Relaxed structures: MgZnPt3Si

In MgZnPt3Si, every Zn atom was replaced by Li, Ag, Cd or Hg. Each began in the structure of MgZnPt3Si, and the atoms and the lattice relaxed within its symmetry.

MgZnPt3Si (R3m), relaxed in r2SCAN+D3(BJ):
{"group": "R3m", "cell": {"a": 5.393, "c": 11.047}, "sites": [["Mg", "3a", 0, 0, 0.379], ["Pt", "9b", 0.0003, 0.5002, 0.4982], ["Si", "3a", 0, 0, 0.9983], ["Zn", "3a", 0, 0, 0.628]]}

MgZnPt3Si (R3m), relaxed in HSE06:
{"group": "R3m", "cell": {"a": 5.422, "c": 11.091}, "sites": [["Mg", "3a", 0, 0, 0.378], ["Pt", "9b", 0.0003, 0.5001, 0.4985], ["Si", "3a", 0, 0, 0.9984], ["Zn", "3a", 0, 0, 0.6282]]}

LiMgPt3Si (R3m), relaxed in PBEsol:
{"group": "R3m", "cell": {"a": 5.39, "c": 11.114}, "sites": [["Li", "3a", 0, 0, 0.6273], ["Mg", "3a", 0, 0, 0.3796], ["Pt", "9b", 0.0001, 0.5, 0.4984], ["Si", "3a", 0, 0, 0.9977]]}

LiMgPt3Si (R3m), relaxed in r2SCAN+D3(BJ):
{"group": "R3m", "cell": {"a": 5.385, "c": 11.053}, "sites": [["Li", "3a", 0, 0, 0.6277], ["Mg", "3a", 0, 0, 0.3794], ["Pt", "9b", 0.0001, 0.5001, 0.4984], ["Si", "3a", 0, 0, 0.9977]]}

LiMgPt3Si (R3m), relaxed in HSE06:
{"group": "R3m", "cell": {"a": 5.417, "c": 11.054}, "sites": [["Li", "3a", 0, 0, 0.628], ["Mg", "3a", 0, 0, 0.3797], ["Pt", "9b", 0.1667, 0.3335, 0.8317], ["Si", "3a", 0, 0, 0.9973]]}

MgAgPt3Si (R3m), relaxed in PBEsol:
{"group": "R3m", "cell": {"a": 5.417, "c": 11.193}, "sites": [["Ag", "3a", 0, 0, 0.6193], ["Mg", "3a", 0, 0, 0.3774], ["Pt", "9b", 0.0008, 0.5004, 0.5008], ["Si", "3a", 0, 0, 0.0008]]}

MgAgPt3Si (R3m), relaxed in r2SCAN+D3(BJ):
{"group": "R3m", "cell": {"a": 5.425, "c": 11.136}, "sites": [["Ag", "3a", 0, 0, 0.6186], ["Mg", "3a", 0, 0, 0.3768], ["Pt", "9b", 0.0008, 0.5004, 0.5011], ["Si", "3a", 0, 0, 0.0012]]}

MgAgPt3Si (R3m), relaxed in HSE06:
{"group": "R3m", "cell": {"a": 5.456, "c": 11.157}, "sites": [["Ag", "3a", 0, 0, 0.6187], ["Mg", "3a", 0, 0, 0.3766], ["Pt", "9b", 0.0006, 0.5003, 0.5012], ["Si", "3a", 0, 0, 0.0011]]}

MgCdPt3Si (R3m), relaxed in r2SCAN+D3(BJ):
{"group": "R3m", "cell": {"a": 5.445, "c": 11.247}, "sites": [["Cd", "3a", 0, 0, 0.6212], ["Mg", "3a", 0, 0, 0.3736], ["Pt", "9b", 0, 0.5, 0.5013], ["Si", "3a", 0, 0, 0.0014]]}

MgCdPt3Si (R3m), relaxed in HSE06:
{"group": "R3m", "cell": {"a": 5.474, "c": 11.276}, "sites": [["Cd", "3a", 0, 0, 0.6215], ["Mg", "3a", 0, 0, 0.373], ["Pt", "9b", 0.1667, 0.3334, 0.8347], ["Si", "3a", 0, 0, 0.0013]]}

MgHgPt3Si (R3m), relaxed in PBEsol:
{"group": "R3m", "cell": {"a": 5.459, "c": 11.314}, "sites": [["Hg", "3a", 0, 0, 0.6204], ["Mg", "3a", 0, 0, 0.3749], ["Pt", "9b", 0.1667, 0.3335, 0.8345], ["Si", "3a", 0, 0, 0.0012]]}

MgHgPt3Si (R3m), relaxed in r2SCAN+D3(BJ):
{"group": "R3m", "cell": {"a": 5.469, "c": 11.252}, "sites": [["Hg", "3a", 0, 0, 0.6198], ["Mg", "3a", 0, 0, 0.3744], ["Pt", "9b", 0.1668, 0.3335, 0.8348], ["Si", "3a", 0, 0, 0.0015]]}

MgHgPt3Si (R3m), relaxed in HSE06:
{"group": "R3m", "cell": {"a": 5.493, "c": 11.276}, "sites": [["Hg", "3a", 0, 0, 0.6202], ["Mg", "3a", 0, 0, 0.3739], ["Pt", "9b", 0.1668, 0.3336, 0.8349], ["Si", "3a", 0, 0, 0.0013]]}

MgHgPt3Si (R3m), held on the lattice of MgZnPt3Si, relaxed in r2SCAN:
{"group": "R3m", "cell": {"a": 5.423, "c": 11.101}, "sites": [["Hg", "3a", 0, 0, 0.6194], ["Mg", "3a", 0, 0, 0.3746], ["Pt", "9b", 0.1668, 0.3335, 0.8348], ["Si", "3a", 0, 0, 0.0016]]}

MgHgPt3Si (R3m), held on the lattice of MgZnPt3Si, relaxed in PBEsol:
{"group": "R3m", "cell": {"a": 5.393, "c": 11.108}, "sites": [["Hg", "3a", 0, 0, 0.6197], ["Mg", "3a", 0, 0, 0.3752], ["Pt", "9b", 0.1667, 0.3335, 0.8346], ["Si", "3a", 0, 0, 0.0013]]}

MgHgPt3Si (R3m), held on the lattice of MgZnPt3Si, relaxed in r2SCAN+D3(BJ):
{"group": "R3m", "cell": {"a": 5.392, "c": 11.052}, "sites": [["Hg", "3a", 0, 0, 0.6192], ["Mg", "3a", 0, 0, 0.3748], ["Pt", "9b", 0.1668, 0.3335, 0.8348], ["Si", "3a", 0, 0, 0.0016]]}

MgHgPt3Si (R3m), held on the lattice of MgZnPt3Si, relaxed in HSE06:
{"group": "R3m", "cell": {"a": 5.423, "c": 11.091}, "sites": [["Hg", "3a", 0, 0, 0.6196], ["Mg", "3a", 0, 0, 0.3743], ["Pt", "9b", 0.1668, 0.3336, 0.8349], ["Si", "3a", 0, 0, 0.0014]]}
